NaVSeS (P-6m2)

This crystal was modelled from NaNbSeS (P-6m2; itself made from NaNbSe2 by substitution) by replacing Nb by V.

Method
VASP relaxed the cell in LDA, with PBE PAW potentials (Na_pv, S, V_sv, Se), a 500 eV cutoff, Gaussian smearing of 0.02 eV. That geometry also served for MS2 (GPAW). A copy was also relaxed with the machine-learned potential PET-OMAD-S+D3(BJ).

Computing times, on virtual CPUs of a shared server
Method | k-points | One run
LDA (VASP) | 9×9×2 | not given
MS2 (GPAW) | 9×9×2 | 3.5 min on 2 CPUs
PET-OMAD-S+D3(BJ) | n/a | under 1 s on 1 CPU
One run is the wall time to compute the 8-atom cell from scratch, at fixed geometry with those k-points, plus any analysis of its bands, orbitals and charges, which differs between methods.

The formation energy's elemental references include the S8 molecule.

Properties
Band gap (eV): LDA gives 0.23, MS2 gives 0.08
Formation energy (eV/atom): LDA gives −1.075, PET-OMAD-S+D3(BJ) gives −1.087
Volume per atom (Å³): LDA gives 16.68, PET-OMAD-S+D3(BJ) gives 16.38
Bulk modulus (GPa): LDA gives 80, PET-OMAD-S+D3(BJ) gives 80
Shear modulus (GPa): LDA gives 52, PET-OMAD-S+D3(BJ) gives 53
Debye temperature from elasticity (K): LDA gives 433, PET-OMAD-S+D3(BJ) gives 435
Highest TO phonon at Γ (cm⁻¹): LDA gives 451, PET-OMAD-S+D3(BJ) gives 447

The LDA gap is so narrow that the bands may be crossed or inverted.

Stability
At 0 K, LDA finds no imaginary vibration at the zone centre.

Structure
The crystal is hexagonal (P-6m2). Its primitive cell in extended XYZ format, in Å:
8
Lattice="0 2.8551 1.6484 0 -2.8551 1.6484 14.1731 0 0" pbc="T T T"
Na 10.767 0 0
Na 3.407 0 0
S 12.759 -0.952 1.648
S 1.414 -0.952 1.648
Se 5.548 0.952 1.648
Se 8.625 0.952 1.648
V 0 0 0
V 7.087 0 0